Relaxed structures: InSnTe2

Biaxial strain was applied to InSnTe2 in the (001) plane. Positive strain is tensile. The atoms and the rest of the lattice relaxed, so that the only stress is the imposed one.

InSnTe2 (P4/mmm), relaxed in LDA (GPAW):
{"group": "P4/mmm", "cell": {"a": 4.35, "c": 6.161}, "sites": [["In", "1a", 0, 0, 0], ["Sn", "1d", 0.5, 0.5, 0.5], ["Te", "1b", 0, 0, 0.5], ["Te", "1c", 0.5, 0.5, 0]]}

InSnTe2 (P4/mmm), relaxed in TPSS (VASP):
{"group": "P4/mmm", "cell": {"a": 4.469, "c": 6.319}, "sites": [["In", "1a", 0, 0, 0], ["Sn", "1d", 0.5, 0.5, 0.5], ["Te", "1b", 0, 0, 0.5], ["Te", "1c", 0.5, 0.5, 0]]}

InSnTe2 (P4/mmm), -1% biaxial strain in the (001) plane, relaxed in r2SCAN (VASP):
{"group": "P4/mmm", "cell": {"a": 4.421, "c": 6.366}, "sites": [["In", "1a", 0, 0, 0], ["Sn", "1d", 0.5, 0.5, 0.5], ["Te", "1b", 0, 0, 0.5], ["Te", "1c", 0.5, 0.5, 0]]}

InSnTe2 (P4/mmm), -1% biaxial strain in the (001) plane, relaxed in PBEsol (VASP):
{"group": "P4/mmm", "cell": {"a": 4.364, "c": 6.278}, "sites": [["In", "1a", 0, 0, 0], ["Sn", "1d", 0.5, 0.5, 0.5], ["Te", "1b", 0, 0, 0.5], ["Te", "1c", 0.5, 0.5, 0]]}

InSnTe2 (P4/mmm), -1% biaxial strain in the (001) plane, relaxed in LDA (CP2K):
{"group": "P4/mmm", "cell": {"a": 4.335, "c": 6.233}, "sites": [["In", "1a", 0, 0, 0], ["Sn", "1d", 0.5, 0.5, 0.5], ["Te", "1b", 0, 0, 0.5], ["Te", "1c", 0.5, 0.5, 0]]}

InSnTe2 (P4/mmm), -0.5% biaxial strain in the (001) plane, relaxed in r2SCAN (VASP):
{"group": "P4/mmm", "cell": {"a": 4.443, "c": 6.313}, "sites": [["In", "1a", 0, 0, 0], ["Sn", "1d", 0.5, 0.5, 0.5], ["Te", "1b", 0, 0, 0.5], ["Te", "1c", 0.5, 0.5, 0]]}

InSnTe2 (P4/mmm), -0.5% biaxial strain in the (001) plane, relaxed in PBEsol (VASP):
{"group": "P4/mmm", "cell": {"a": 4.386, "c": 6.244}, "sites": [["In", "1a", 0, 0, 0], ["Sn", "1d", 0.5, 0.5, 0.5], ["Te", "1b", 0, 0, 0.5], ["Te", "1c", 0.5, 0.5, 0]]}

InSnTe2 (P4/mmm), -0.5% biaxial strain in the (001) plane, relaxed in LDA (CP2K):
{"group": "P4/mmm", "cell": {"a": 4.357, "c": 6.204}, "sites": [["In", "1a", 0, 0, 0], ["Sn", "1d", 0.5, 0.5, 0.5], ["Te", "1b", 0, 0, 0.5], ["Te", "1c", 0.5, 0.5, 0]]}

InSnTe2 (P4/mmm), +0.5% biaxial strain in the (001) plane, relaxed in r2SCAN (VASP):
{"group": "P4/mmm", "cell": {"a": 4.488, "c": 6.27}, "sites": [["In", "1a", 0, 0, 0], ["Sn", "1d", 0.5, 0.5, 0.5], ["Te", "1b", 0, 0, 0.5], ["Te", "1c", 0.5, 0.5, 0]]}

InSnTe2 (P4/mmm), +0.5% biaxial strain in the (001) plane, relaxed in PBEsol (VASP):
{"group": "P4/mmm", "cell": {"a": 4.43, "c": 6.201}, "sites": [["In", "1a", 0, 0, 0], ["Sn", "1d", 0.5, 0.5, 0.5], ["Te", "1b", 0, 0, 0.5], ["Te", "1c", 0.5, 0.5, 0]]}

InSnTe2 (P4/mmm), +0.5% biaxial strain in the (001) plane, relaxed in LDA (CP2K):
{"group": "P4/mmm", "cell": {"a": 4.401, "c": 6.163}, "sites": [["In", "1a", 0, 0, 0], ["Sn", "1d", 0.5, 0.5, 0.5], ["Te", "1b", 0, 0, 0.5], ["Te", "1c", 0.5, 0.5, 0]]}

InSnTe2 (P4/mmm), +1% biaxial strain in the (001) plane, relaxed in r2SCAN (VASP):
{"group": "P4/mmm", "cell": {"a": 4.51, "c": 6.261}, "sites": [["In", "1a", 0, 0, 0], ["Sn", "1d", 0.5, 0.5, 0.5], ["Te", "1b", 0, 0, 0.5], ["Te", "1c", 0.5, 0.5, 0]]}

InSnTe2 (P4/mmm), +1% biaxial strain in the (001) plane, relaxed in PBEsol (VASP):
{"group": "P4/mmm", "cell": {"a": 4.452, "c": 6.193}, "sites": [["In", "1a", 0, 0, 0], ["Sn", "1d", 0.5, 0.5, 0.5], ["Te", "1b", 0, 0, 0.5], ["Te", "1c", 0.5, 0.5, 0]]}

InSnTe2 (P4/mmm), +1% biaxial strain in the (001) plane, relaxed in LDA (GPAW):
{"group": "P4/mmm", "cell": {"a": 4.394, "c": 6.134}, "sites": [["In", "1a", 0, 0, 0], ["Sn", "1d", 0.5, 0.5, 0.5], ["Te", "1b", 0, 0, 0.5], ["Te", "1c", 0.5, 0.5, 0]]}

InSnTe2 (P4/mmm), +1% biaxial strain in the (001) plane, relaxed in TPSS (VASP):
{"group": "P4/mmm", "cell": {"a": 4.513, "c": 6.285}, "sites": [["In", "1a", 0, 0, 0], ["Sn", "1d", 0.5, 0.5, 0.5], ["Te", "1b", 0, 0, 0.5], ["Te", "1c", 0.5, 0.5, 0]]}

InSnTe2 (P4/mmm), +1% biaxial strain in the (001) plane, other dimensions held, relaxed in r2SCAN (VASP):
{"group": "P4/mmm", "cell": {"a": 4.51, "c": 6.284}, "sites": [["In", "1a", 0, 0, 0], ["Sn", "1d", 0.5, 0.5, 0.5], ["Te", "1b", 0, 0, 0.5], ["Te", "1c", 0.5, 0.5, 0]]}

InSnTe2 (P4/mmm), +1% biaxial strain in the (001) plane, other dimensions held, relaxed in PBEsol (VASP):
{"group": "P4/mmm", "cell": {"a": 4.452, "c": 6.217}, "sites": [["In", "1a", 0, 0, 0], ["Sn", "1d", 0.5, 0.5, 0.5], ["Te", "1b", 0, 0, 0.5], ["Te", "1c", 0.5, 0.5, 0]]}

InSnTe2 (P4/mmm), +1% biaxial strain in the (001) plane, other dimensions held, relaxed in LDA (CP2K):
{"group": "P4/mmm", "cell": {"a": 4.423, "c": 6.18}, "sites": [["In", "1a", 0, 0, 0], ["Sn", "1d", 0.5, 0.5, 0.5], ["Te", "1b", 0, 0, 0.5], ["Te", "1c", 0.5, 0.5, 0]]}
